Crystal record: TlSbF6 (C2/m)

TlSbF6 was derived from InSbF6 (C2/m) by replacing In by Tl.

The geometry is from PBEsol (our DFT code, 420 eV cutoff) under symmetry constraints. Single-point runs followed with the hybrid HSE06 (our DFT code) and the hybrid r2SCAN50 (our DFT code).

Computing times, on virtual CPUs of a shared AMD EPYC server
Method | k-points | One run
PBEsol (our DFT code) | 6×6×6 | 43 s on 1 CPU
rMGGAC (VASP) | 6×6×6 | not given
HSE06 (our DFT code) | 3×3×3 | 32 s on 1 CPU
r2SCAN50 (our DFT code) | 3×3×3 | 63 s on 1 CPU
HSE06+BSE (VASP) | 6×6×6 | not given
One run is the wall time to compute the 8-atom cell from scratch, at fixed geometry with those k-points, plus any analysis of its bands, orbitals and charges, which differs between methods. The time of a method with +BSE in its name includes its semilocal bands and screening, but not the run whose gap it borrows.

Spin-orbit coupling is left out of the properties listed below, though the crystal holds Sb and Tl. r2SCAN50 is a global hybrid on r2SCAN. r2SCAN50 typically makes a semiconductor's gap 2.2 eV too wide.

The crystal is monoclinic (C2/m). Its primitive cell in fractional coordinates:
a, b, c = 6.57, 6.57, 6.553 Å; α, β, γ = 120.04°, 120.04°, 60.27°
F 0.2962 0.2962 0.2536
F 0.7038 0.7038 0.7464
F 0.7255 0.3164 0.3172
F 0.2745 0.6836 0.6828
F 0.6836 0.2745 0.6828
F 0.3164 0.7255 0.3172
Tl 0 0 0
Sb 0.5 0.5 0.5

Tl has 6 F at 2.76 Å; Sb has 6 F at 1.91 Å.

Property | Method and value
Band gap (eV) | PBEsol gives 4.07, HSE06 gives 5.20, r2SCAN50 gives 8.06
Formation energy (eV/atom) | PBEsol gives −2.245
Volume per atom (Å³) | PBEsol gives 25.04
Mean static permittivity | PBEsol gives 5.0
Long-wavelength refractive index | PBEsol gives 1.42
Highest TO phonon at Γ (cm⁻¹) | PBEsol gives 598

In PBEsol the gap is indirect; the valence edge is mainly Tl s and F p; the conduction edge is mainly Sb s, F p and Tl p. Local-orbital PBEsol in the program SIESTA has no result, as its relaxation didn't settle in 14 steps. r2SCAN in our DFT code has no result, as its relaxation didn't settle in 14 steps. Excitons were added by the Bethe-Salpeter equation (HSE06+BSE, in VASP), on PBEsol bands moved rigidly to the gap of HSE06. In tests, such excitons' binding energies lay up to 35% above those of published calculations. The ions are held still. In a polar crystal their screening weakens the real binding, at times severalfold if it is well under 1 eV. The equation's k-mesh and limited bands can put its refractive index 5% off, or 10% near the absorption edge. HSE06's gap is often 1 to 3 eV too narrow in a wide-gap crystal, and about 1 eV in a thin film, which puts the excitons too low by as much, and an index up to 15% too high. In HSE06+BSE, the lowest direct exciton's binding energy is 2.54 eV, the lowest bright exciton's energy is 3.50 eV and the mean refractive index at 589 nm is 1.62. The binding energy counts from the smallest direct gap, and that exciton is dark or weak.

A sample of this composition has been made, with a cell that fits R-3 (quoted by Mazej et al., 2007).

At 0 K, PBEsol finds a vibration that is very soft or unstable.